Relaxed structures: CaTi2WO8

Films of CaTi2WO8 with (100) faces were cut to different thicknesses. Each has the bulk's composition, and bare surfaces. Indices refer to the conventional cell of the ordered crystal (C2/m). The in-plane lattice was held at the bulk's, and all atoms relaxed.

CaTi2WO8 (C2/m), relaxed in PBEsol:
{"group": "C2/m", "cell": {"a": 7.022, "b": 6.384, "c": 6.428, "beta": 95.38}, "sites": [["Ca", "2a", 0, 0, 0], ["O", "4i", 0.1745, 0.5, 0.006], ["O", "4i", 0.2268, 0.5, 0.4675], ["O", "8j", 0.0001, 0.2101, 0.2866], ["Ti", "4i", 0.0418, 0.5, 0.2297], ["W", "2c", 0, 0, 0.5]]}

CaTi2WO8 (C2/m), relaxed in r2SCAN:
{"group": "C2/m", "cell": {"a": 7.04, "b": 6.387, "c": 6.455, "beta": 95.36}, "sites": [["Ca", "2a", 0, 0, 0], ["O", "4i", 0.1741, 0.5, 0.0069], ["O", "4i", 0.2277, 0.5, 0.4675], ["O", "8j", 0, 0.2098, 0.7127], ["Ti", "4i", 0.0426, 0.5, 0.2304], ["W", "2c", 0, 0, 0.5]]}

The (100) surface of CaTi2WO8 (C2/m), 3.5 Å film, relaxed in HSE06:
12
Lattice="6.5277 0 0 0 6.2964 0 0 0 16.1716" pbc="T T F"
O 0.342 0 6.869
O 3.597 0 7.342
Ti 1.737 0 8.098
Ti 5.461 0 8.073
O 2.173 1.911 8.097
O 5.025 1.911 8.074
Ca 0.335 3.148 8.086
W 3.599 3.148 8.086
O 2.173 4.385 8.097
O 5.025 4.385 8.074
O 3.601 0 8.83
O 0.328 0 9.302

The (100) surface of CaTi2WO8 (C2/m), 3.5 Å film, relaxed in PBEsol:
12
Lattice="6.4283 0 0 0 6.3837 0 0 0 16.1716" pbc="T T F"
O 0.332 0 6.85
O 3.544 0 7.336
Ti 1.708 0 8.088
Ti 5.38 0 8.084
O 2.14 1.935 8.088
O 4.949 1.935 8.084
Ca 0.33 3.192 8.086
W 3.544 3.192 8.086
O 2.14 4.449 8.088
O 4.949 4.449 8.084
O 3.545 0 8.836
O 0.328 0 9.322

The (100) surface of CaTi2WO8 (C2/m), 3.5 Å film, relaxed in r2SCAN:
12
Lattice="6.4541 0 0 0 6.3843 0 0 0 16.1716" pbc="T T F"
O 0.329 0 6.852
O 3.559 0 7.329
Ti 1.719 0 8.084
Ti 5.398 0 8.088
O 2.148 1.935 8.083
O 4.969 1.935 8.088
Ca 0.331 3.192 8.086
W 3.558 3.192 8.086
O 2.148 4.449 8.083
O 4.969 4.449 8.088
O 3.558 0 8.843
O 0.333 0 9.32

The (100) surface of CaTi2WO8 (C2/m), 7.0 Å film, relaxed in HSE06:
24
Lattice="6.5277 0 0 0 6.2964 0 0 0 19.6673" pbc="T T F"
O 0.983 0 6.641
O 4.084 0 6.731
Ti 2.621 0 7.593
Ti 5.962 0 7.589
O 5.419 1.901 7.816
O 5.419 4.395 7.816
O 2.748 1.916 7.941
O 2.748 4.38 7.941
Ca 0.828 3.148 8.34
W 4.125 3.148 8.326
O 0.247 0 9.123
O 3.324 0 9.603
O 4.209 3.148 10.064
O 0.758 3.148 10.544
Ca 0.177 0 11.327
W 3.408 0 11.341
O 4.785 1.232 11.726
O 4.785 5.065 11.726
O 2.114 1.247 11.851
O 2.114 5.049 11.851
Ti 1.571 3.148 12.078
Ti 4.912 3.148 12.074
O 3.449 3.148 12.936
O 0.023 3.148 13.026

The (100) surface of CaTi2WO8 (C2/m), 7.0 Å film, relaxed in PBEsol:
24
Lattice="6.4283 0 0 0 6.3837 0 0 0 19.6673" pbc="T T F"
O 0.842 0 6.55
O 3.92 0 6.834
Ti 5.787 0 7.581
Ti 2.391 0 7.662
O 5.274 1.916 7.861
O 5.274 4.467 7.861
O 2.591 1.939 7.973
O 2.591 4.445 7.973
W 3.968 3.192 8.344
Ca 0.72 3.192 8.431
O 0.437 0 9.027
O 3.36 0 9.576
O 4.058 3.192 10.091
O 0.553 3.192 10.641
Ca 0.27 0 11.237
W 3.45 0 11.323
O 4.827 1.253 11.694
O 4.827 5.13 11.694
O 2.144 1.276 11.806
O 2.144 5.108 11.806
Ti 5.027 3.192 12.006
Ti 1.631 3.192 12.086
O 3.498 3.192 12.833
O 0.148 3.192 13.117

The (100) surface of CaTi2WO8 (C2/m), 7.0 Å film, relaxed in r2SCAN:
24
Lattice="6.4541 0 0 0 6.3843 0 0 0 19.6673" pbc="T T F"
O 0.835 0 6.553
O 3.925 0 6.798
Ti 2.413 0 7.64
Ti 5.803 0 7.585
O 5.279 1.918 7.872
O 5.279 4.466 7.872
O 2.597 1.94 7.971
O 2.597 4.444 7.971
Ca 0.714 3.192 8.419
W 3.971 3.192 8.351
O 0.422 0 9.029
O 3.403 0 9.572
O 4.045 3.192 10.095
O 0.572 3.192 10.639
Ca 0.28 0 11.248
W 3.477 0 11.317
O 4.851 1.252 11.696
O 4.851 5.132 11.696
O 2.169 1.274 11.795
O 2.169 5.111 11.795
Ti 5.036 3.192 12.028
Ti 1.645 3.192 12.082
O 3.523 3.192 12.869
O 0.159 3.192 13.114

The (100) surface of CaTi2WO8 (C2/m), 10.5 Å film, relaxed in HSE06:
36
Lattice="6.5277 0 0 0 6.2964 0 0 0 23.163" pbc="T T F"
O 1.21 0 6.884
O 4.312 0 6.909
Ti 6.195 0 7.826
Ti 2.913 0 7.856
O 5.619 1.911 7.929
O 5.619 4.385 7.929
O 2.942 1.941 7.966
Ca 1.017 3.148 8.019
O 2.942 4.355 7.966
W 4.3 3.148 8.38
O 0.495 0 9.326
O 3.787 0 9.726
O 4.218 3.148 10.138
O 0.722 3.148 10.36
Ti 5.789 3.148 11.449
Ca 0.67 0 11.581
W 3.934 0 11.581
O 2.547 1.357 11.595
O 5.321 1.357 11.568
O 2.547 4.939 11.595
O 5.321 4.939 11.568
Ti 2.079 3.148 11.714
O 0.619 3.148 12.803
O 3.65 3.148 13.025
O 4.081 0 13.437
O 0.846 0 13.837
W 3.568 3.148 14.783
Ca 0.324 3.148 15.144
O 2.249 1.911 15.234
O 4.927 1.941 15.197
O 2.249 4.385 15.234
O 4.927 4.355 15.197
Ti 1.673 0 15.337
Ti 4.955 0 15.307
O 0.13 0 16.279
O 3.557 0 16.254

The (100) surface of CaTi2WO8 (C2/m), 10.5 Å film, relaxed in PBEsol:
36
Lattice="6.4283 0 0 0 6.3837 0 0 0 23.163" pbc="T T F"
O 0.984 0 6.837
O 4.096 0 7.036
Ti 2.626 0 7.944
Ti 5.954 0 7.886
O 2.728 1.965 7.996
Ca 0.839 3.192 8.045
O 2.728 4.419 7.996
O 5.391 1.929 8.059
O 5.391 4.455 8.059
W 4.058 3.192 8.468
O 0.593 0 9.3
O 3.59 0 9.732
O 3.916 3.192 10.245
O 0.721 3.192 10.361
O 5.25 1.368 11.454
Ti 5.667 3.192 11.492
O 5.25 5.016 11.454
Ca 0.66 0 11.581
W 3.874 0 11.581
O 2.499 1.368 11.709
Ti 2.082 3.192 11.671
O 2.499 5.016 11.709
O 0.599 3.192 12.802
O 3.833 3.192 12.918
O 4.159 0 13.431
O 0.727 0 13.863
W 3.69 3.192 14.695
O 2.358 1.929 15.104
Ca 0.481 3.192 15.118
O 2.358 4.455 15.104
Ti 5.122 0 15.219
O 5.02 1.965 15.167
O 5.02 4.419 15.167
Ti 1.795 0 15.277
O 3.652 0 16.127
O 0.336 0 16.326

The (100) surface of CaTi2WO8 (C2/m), 10.5 Å film, relaxed in r2SCAN:
36
Lattice="6.4541 0 0 0 6.3843 0 0 0 23.163" pbc="T T F"
O 0.986 0 6.845
O 4.099 0 6.994
Ti 2.657 0 7.927
Ti 5.972 0 7.889
O 5.404 1.932 8.048
O 2.739 1.966 8.008
Ca 0.841 3.192 8.014
O 2.739 4.418 8.008
O 5.404 4.452 8.048
W 4.075 3.192 8.465
O 0.569 0 9.304
O 3.652 0 9.725
O 3.95 3.192 10.236
O 0.71 3.192 10.358
O 5.269 1.367 11.485
Ti 5.691 3.192 11.51
O 5.269 5.017 11.485
Ca 0.663 0 11.581
W 3.89 0 11.581
O 2.51 1.367 11.678
Ti 2.089 3.192 11.653
O 2.51 5.017 11.678
O 0.615 3.192 12.805
O 3.829 3.192 12.927
O 4.127 0 13.438
O 0.757 0 13.859
W 3.705 3.192 14.698
O 2.376 1.932 15.115
Ca 0.485 3.192 15.149
O 2.376 4.452 15.115
Ti 5.122 0 15.236
O 5.04 1.966 15.155
O 5.04 4.418 15.155
Ti 1.807 0 15.274
O 3.681 0 16.169
O 0.339 0 16.318
